Relaxed structures: InAu2Sb

The amount of Pb in InAu2Sb was varied, by putting it in place of one In atom in cells of 32 and 16 atoms. In each cell the atoms and the lattice relaxed.

InAu2Sb (Pmmn), relaxed in r2SCAN (VASP):
{"group": "Pmmn", "origin": 2, "cell": {"a": 4.414, "b": 5.576, "c": 7.465}, "sites": [["Au", "4e", 0.25, 0.5027, 0.7484], ["In", "2a", 0.25, 0.25, 0.4158], ["Sb", "2b", 0.25, 0.75, 0.0932]]}

Pb substituting for In in InAu2Sb (Pmmn), 12.5% Pb, relaxed in r2SCAN (VASP):
{"group": "Fmm2", "cell": {"a": 11.148, "b": 17.609, "c": 15.116}, "sites": [["Au", "8d", 0.126, 0, 0.7467], ["Au", "8d", 0.1283, 0, 0.2581], ["Au", "16e", 0.1236, 0.124, 0.5008], ["Au", "16e", 0.1247, 0.1302, 0.9989], ["Au", "16e", 0.1261, 0.249, 0.748], ["In", "4a", 0, 0, 0.5833], ["In", "8c", 0, 0.2481, 0.5841], ["In", "16e", 0.2485, 0.1249, 0.1658], ["Pb", "4a", 0, 0, 0.0863], ["Sb", "8b", 0.25, 0.25, 0.4179], ["Sb", "8c", 0, 0.1245, 0.8288], ["Sb", "8c", 0, 0.126, 0.3293], ["Sb", "8d", 0.246, 0, 0.9236]]}

Pb substituting for In in InAu2Sb (Pmmn), 12.5% Pb, relaxed in PBEsol (VASP):
{"group": "Fmm2", "cell": {"a": 11.023, "b": 17.403, "c": 15.11}, "sites": [["Au", "8d", 0.1259, 0, 0.7473], ["Au", "8d", 0.1275, 0, 0.2576], ["Au", "16e", 0.124, 0.124, 0.5008], ["Au", "16e", 0.1247, 0.1298, 0.9986], ["Au", "16e", 0.1259, 0.2493, 0.7482], ["In", "4a", 0, 0, 0.5844], ["In", "8c", 0, 0.2483, 0.585], ["In", "16e", 0.2484, 0.1248, 0.1649], ["Pb", "4a", 0, 0, 0.0869], ["Sb", "8b", 0.25, 0.25, 0.4163], ["Sb", "8c", 0, 0.1245, 0.8303], ["Sb", "8c", 0, 0.1262, 0.3316], ["Sb", "8d", 0.2457, 0, 0.9214]]}

Pb substituting for In in InAu2Sb (Pmmn), 25% Pb, relaxed in r2SCAN (VASP):
{"group": "Fmm2", "cell": {"a": 8.912, "b": 11.155, "c": 15.037}, "sites": [["Au", "8c", 0, 0.1252, 0.1288], ["Au", "8c", 0, 0.1284, 0.618], ["Au", "16e", 0.2372, 0.1249, 0.3766], ["In", "4a", 0, 0, 0.2926], ["In", "8b", 0.25, 0.25, 0.2078], ["Pb", "4a", 0, 0, 0.7911], ["Sb", "8c", 0, 0.2399, 0.9536], ["Sb", "8d", 0.2499, 0, 0.5467]]}

Pb substituting for In in InAu2Sb (Pmmn), 25% Pb, relaxed in PBEsol (VASP):
{"group": "Fmm2", "cell": {"a": 8.831, "b": 11.03, "c": 14.981}, "sites": [["Au", "8c", 0, 0.1253, 0.1285], ["Au", "8c", 0, 0.1276, 0.6183], ["Au", "16e", 0.2381, 0.125, 0.3766], ["In", "4a", 0, 0, 0.2921], ["In", "8b", 0.25, 0.25, 0.2081], ["Pb", "4a", 0, 0, 0.791], ["Sb", "8c", 0, 0.2402, 0.9548], ["Sb", "8d", 0.2492, 0, 0.0455]]}
